Crystal record: Sn5S4Se6 (P-3m1)

The starting structure is that of SnSe2 (P-3m1), with 2/5 of the Se replaced by S in one ordered arrangement.

PBE+D3(BJ): plane-wave DFT (VASP), gave the structure
PET-OMat-S+D3(BJ): machine-learned potential, relaxed for itself

Computing times, on virtual CPUs of a shared server
Method | k-points | One run
PBE+D3(BJ) (VASP) | 8×8×1 | 3.5 min on 1 CPU
r2SCAN+rVV10 (VASP) | 8×8×1 | 33 min on 1 CPU
PET-OMat-S+D3(BJ) | n/a | under 1 s on 1 CPU
One run is the wall time to compute the 15-atom cell from scratch, at fixed geometry with those k-points, plus any analysis of its bands, orbitals and charges, which differs between methods.

The formation energy's elemental references include the S8 molecule.

{"space_group": "P-3m1 (No. 164)", "abc_angstrom": [3.772, 3.772, 29.636], "angles": [90, 90, 120], "sites": [["S", "2d", 0.6667, 0.3333, 0.2523], ["S", "2d", 0.6667, 0.3333, 0.4513], ["Se", "2d", 0.3333, 0.6667, 0.1577], ["Se", "2d", 0.6667, 0.3333, 0.0487], ["Se", "2d", 0.3333, 0.6667, 0.3556], ["Sn", "2c", 0, 0, 0.3014], ["Sn", "2c", 0, 0, 0.1033], ["Sn", "1b", 0, 0, 0.5]]}

Property | PBE+D3(BJ) | PET-OMat-S+D3(BJ)
Formation energy (eV/atom) | −0.421 | −0.435
Bulk modulus (GPa) | n/a | 31

At 0 K, PBE+D3(BJ) finds no imaginary vibration at the zone centre.